Relaxed structures: Ca9Sn3O2

In Ca9Sn3O2, one Sn atom in 6 (site 2 of 2) was replaced by Ga, As or In. All runs used one cell of 28 atoms, in which the atoms and the lattice relaxed.

Ca9Sn3O2 (P-3m1), relaxed in r2SCAN+rVV10:
{"group": "P-3m1", "cell": {"a": 6.874, "c": 8.422}, "sites": [["Ca", "3e", 0, 0.5, 0], ["Ca", "6i", 0.1706, 0.3411, 0.6724], ["O", "2d", "1/3", "2/3", 0.8364], ["Sn", "1a", 0, 0, 0], ["Sn", "2d", "1/3", "2/3", 0.3329]]}

Ga substituting for Sn (site 2 of 2) in Ca9Sn3O2 (P-3m1), 1 in 6, spin-polarized, relaxed in r2SCAN:
28
Lattice="6.8888 0 0 -3.4444 5.9659 0 0 0 16.8896" pbc="T T T"
Sn 0 0 0.032
O 0 3.977 1.385
Sn 3.444 1.989 2.816
Ca 0 2.076 2.779
Ca -1.647 4.928 2.779
Ca 1.647 4.928 2.779
Ga 0 3.977 5.577
Ca 1.781 1.028 5.703
Ca 5.108 1.028 5.703
Ca 3.444 3.909 5.703
O 3.444 1.989 7.058
Sn 0 0 8.44
Ca -1.706 2.993 8.425
Ca 1.706 2.993 8.425
Ca 0 5.947 8.425
O 0 3.977 9.828
Ca 0 2.036 11.204
Ca -1.681 4.948 11.204
Ca 1.681 4.948 11.204
Sn 3.444 1.989 11.256
Ca 1.764 1.018 14.121
Ca 5.125 1.018 14.121
Ca 3.444 3.929 14.121
Sn 0 3.977 14.083
O 3.444 1.989 15.51
Ca 3.444 0.002 16.888
Ca 1.724 2.982 16.888
Ca 5.165 2.982 16.888

Ga substituting for Sn (site 2 of 2) in Ca9Sn3O2 (P-3m1), 1 in 6, spin-polarized, relaxed in PBEsol:
28
Lattice="6.8252 0 0 -3.4126 5.9108 0 0 0 16.733" pbc="T T T"
Sn 0 0 0.017
Ca 3.413 0.001 0.007
Ca 1.707 2.955 0.007
Ca 5.118 2.955 0.007
O 0 3.941 1.37
Ca 0 2.043 2.764
Sn 3.413 1.97 2.781
Ca -1.643 4.889 2.764
Ca 1.644 4.889 2.764
Ga 0 3.941 5.542
Ca 1.755 1.013 5.635
Ca 5.071 1.013 5.635
Ca 3.413 3.885 5.635
O 3.413 1.97 6.991
Ca -1.693 2.963 8.342
Ca 1.693 2.963 8.342
Ca 0 5.895 8.342
Sn 0 0 8.375
O 0 3.941 9.738
Ca 0 2.017 11.1
Sn 3.413 1.97 11.148
Ca -1.666 4.902 11.1
Ca 1.666 4.902 11.1
Sn 0 3.941 13.949
Ca 1.747 1.009 13.993
Ca 5.078 1.009 13.993
Ca 3.413 3.893 13.993
O 3.413 1.97 15.363

Ga substituting for Sn (site 2 of 2) in Ca9Sn3O2 (P-3m1), 1 in 6, spin-polarized, relaxed in r2SCAN+rVV10:
28
Lattice="6.8615 0 0 -3.4307 5.9422 0 0 0 16.8229" pbc="T T T"
Sn 0 0 0.032
O 0 3.961 1.378
Sn 3.431 1.981 2.805
Ca 0 2.066 2.77
Ca -1.642 4.909 2.77
Ca 1.642 4.909 2.77
Ga 0 3.961 5.556
Ca 1.773 1.023 5.678
Ca 5.089 1.023 5.678
Ca 3.431 3.895 5.678
O 3.431 1.981 7.03
Sn 0 0 8.407
Ca -1.699 2.981 8.391
Ca 1.699 2.981 8.391
Ca 0 5.923 8.391
O 0 3.961 9.789
Ca 0 2.026 11.161
Sn 3.431 1.981 11.212
Ca -1.676 4.929 11.161
Ca 1.676 4.929 11.161
Sn 0 3.961 14.027
Ca 1.756 1.014 14.064
Ca 5.106 1.014 14.064
Ca 3.431 3.915 14.064
O 3.431 1.981 15.449
Ca 3.431 0.002 16.821
Ca 1.717 2.97 16.821
Ca 5.144 2.97 16.821

As substituting for Sn (site 2 of 2) in Ca9Sn3O2 (P-3m1), 1 in 6, relaxed in r2SCAN:
28
Lattice="6.8654 0 0 -3.4327 5.9456 0 0 0 16.8338" pbc="T T T"
Sn 0 0 0.037
Ca 3.433 0 0.002
Ca -1.716 2.973 0.002
Ca 1.716 2.973 0.002
O 0 3.964 1.426
Ca 0 2.024 2.765
Ca -1.68 4.934 2.765
Ca 1.68 4.934 2.765
Sn 3.433 1.982 2.87
As 0 3.964 5.647
Ca 1.753 1.012 5.656
Ca 5.113 1.012 5.656
Ca 3.433 3.922 5.656
O 3.433 1.982 7.005
Sn 0 0 8.351
Ca -1.713 2.975 8.409
Ca 1.713 2.975 8.409
Ca 0 5.942 8.409
O 0 3.964 9.741
Ca 0 2.027 11.173
Sn 3.433 1.982 11.186
Ca -1.677 4.932 11.173
Ca 1.677 4.932 11.173
Sn 0 3.964 14.031
Ca 1.755 1.013 14.076
Ca 5.111 1.013 14.076
Ca 3.433 3.92 14.076
O 3.433 1.982 15.473

As substituting for Sn (site 2 of 2) in Ca9Sn3O2 (P-3m1), 1 in 6, relaxed in PBEsol:
28
Lattice="6.8061 0 0 -3.403 5.8942 0 0 0 16.6822" pbc="T T T"
Sn 0 0 0.034
Ca 3.403 0 0.003
Ca -1.701 2.947 0.003
Ca 1.701 2.947 0.003
O 0 3.929 1.413
Ca 0 2.007 2.745
Ca -1.665 4.891 2.745
Ca 1.665 4.891 2.745
Sn 3.403 1.965 2.834
Ca 1.737 1.003 5.602
Ca 5.07 1.003 5.602
As 0 3.929 5.593
Ca 3.403 3.889 5.602
O 3.403 1.965 6.945
Sn 0 0 8.286
Ca -1.698 2.949 8.33
Ca 1.698 2.949 8.33
Ca 0 5.89 8.33
O 0 3.929 9.656
Ca 0 2.009 11.073
Sn 3.403 1.965 11.087
Ca -1.663 4.89 11.073
Ca 1.663 4.89 11.073
Ca 1.738 1.004 13.948
Ca 5.068 1.004 13.948
Sn 0 3.929 13.905
Ca 3.403 3.887 13.948
O 3.403 1.965 15.333

As substituting for Sn (site 2 of 2) in Ca9Sn3O2 (P-3m1), 1 in 6, relaxed in r2SCAN+rVV10:
28
Lattice="6.8379 0 0 -3.4189 5.9218 0 0 0 16.7643" pbc="T T T"
Sn 0 0 0.036
Ca 3.419 0 0.003
Ca -1.709 2.961 0.003
Ca 1.709 2.961 0.003
O 0 3.948 1.419
Ca 0 2.015 2.757
Ca -1.674 4.914 2.757
Ca 1.674 4.914 2.757
Sn 3.419 1.974 2.856
Ca 1.744 1.007 5.631
Ca 5.093 1.007 5.631
As 0 3.948 5.62
Ca 3.419 3.908 5.631
O 3.419 1.974 6.977
Sn 0 0 8.319
Ca -1.706 2.963 8.372
Ca 1.706 2.963 8.372
Ca 0 5.918 8.372
O 0 3.948 9.701
Ca 0 2.018 11.128
Sn 3.419 1.974 11.141
Ca -1.671 4.913 11.128
Ca 1.671 4.913 11.128
Ca 1.746 1.008 14.017
Ca 5.091 1.008 14.017
Sn 0 3.948 13.972
Ca 3.419 3.905 14.017
O 3.419 1.974 15.41

In substituting for Sn (site 2 of 2) in Ca9Sn3O2 (P-3m1), 1 in 6, spin-polarized, relaxed in r2SCAN:
28
Lattice="6.9114 0 0 -3.4557 5.9854 0 0 0 16.963" pbc="T T T"
Sn 0 0 0.013
O 0 3.99 1.366
Sn 3.456 1.995 2.808
Ca 0 2.074 2.752
Ca -1.66 4.949 2.752
Ca 1.66 4.949 2.752
In 0 3.99 5.61
Ca 1.79 1.033 5.739
Ca 5.121 1.033 5.739
Ca 3.456 3.918 5.739
O 3.456 1.995 7.107
Sn 0 0 8.499
Ca -1.72 2.997 8.493
Ca 1.72 2.997 8.493
Ca 0 5.977 8.493
O 0 3.99 9.895
Ca 0 2.044 11.262
Sn 3.456 1.995 11.322
Ca -1.686 4.963 11.262
Ca 1.686 4.963 11.262
Sn 0 3.99 14.143
Ca 1.771 1.023 14.18
Ca 5.14 1.023 14.18
Ca 3.456 3.94 14.18
O 3.456 1.995 15.568
Ca 3.456 0.003 16.946
Ca 1.73 2.991 16.946
Ca 5.181 2.991 16.946

In substituting for Sn (site 2 of 2) in Ca9Sn3O2 (P-3m1), 1 in 6, spin-polarized, relaxed in PBEsol:
28
Lattice="6.8449 0 0 -3.4224 5.9278 0 0 0 16.7947" pbc="T T T"
Sn 0 0 0.001
O 0 3.952 1.354
Ca 0 2.04 2.737
Ca -1.656 4.908 2.737
Ca 1.656 4.908 2.737
Sn 3.422 1.976 2.775
In 0 3.952 5.569
Ca 1.763 1.018 5.666
Ca 5.082 1.018 5.666
Ca 3.422 3.892 5.666
O 3.422 1.976 7.033
Sn 0 0 8.422
Ca -1.707 2.966 8.404
Ca 1.707 2.966 8.404
Ca 0 5.923 8.404
O 0 3.952 9.795
Ca 0 2.024 11.151
Sn 3.422 1.976 11.203
Ca -1.67 4.916 11.151
Ca 1.67 4.916 11.151
Ca 1.753 1.012 14.042
Ca 5.092 1.012 14.042
Ca 3.422 3.904 14.042
Sn 0 3.952 14
O 3.422 1.976 15.412
Ca 3.422 0.002 16.786
Ca 1.713 2.963 16.786
Ca 5.132 2.963 16.786

In substituting for Sn (site 2 of 2) in Ca9Sn3O2 (P-3m1), 1 in 6, spin-polarized, relaxed in r2SCAN+rVV10:
28
Lattice="6.8816 0 0 -3.4408 5.9597 0 0 0 16.8891" pbc="T T T"
Sn 0 0 0.013
O 0 3.973 1.36
Ca 0 2.063 2.742
Ca -1.655 4.928 2.742
Ca 1.655 4.928 2.742
Sn 3.441 1.987 2.798
In 0 3.973 5.586
Ca 1.781 1.028 5.712
Ca 5.101 1.028 5.712
Ca 3.441 3.904 5.712
O 3.441 1.987 7.077
Sn 0 0 8.46
Ca -1.713 2.984 8.456
Ca 1.713 2.984 8.456
Ca 0 5.951 8.456
O 0 3.973 9.85
Ca 0 2.034 11.215
Ca -1.68 4.943 11.215
Ca 1.68 4.943 11.215
Sn 3.441 1.987 11.272
Ca 1.762 1.017 14.117
Ca 5.119 1.017 14.117
Ca 3.441 3.925 14.117
Sn 0 3.973 14.081
O 3.441 1.987 15.501
Ca 3.441 0.003 16.872
Ca 1.723 2.979 16.872
Ca 5.159 2.979 16.872
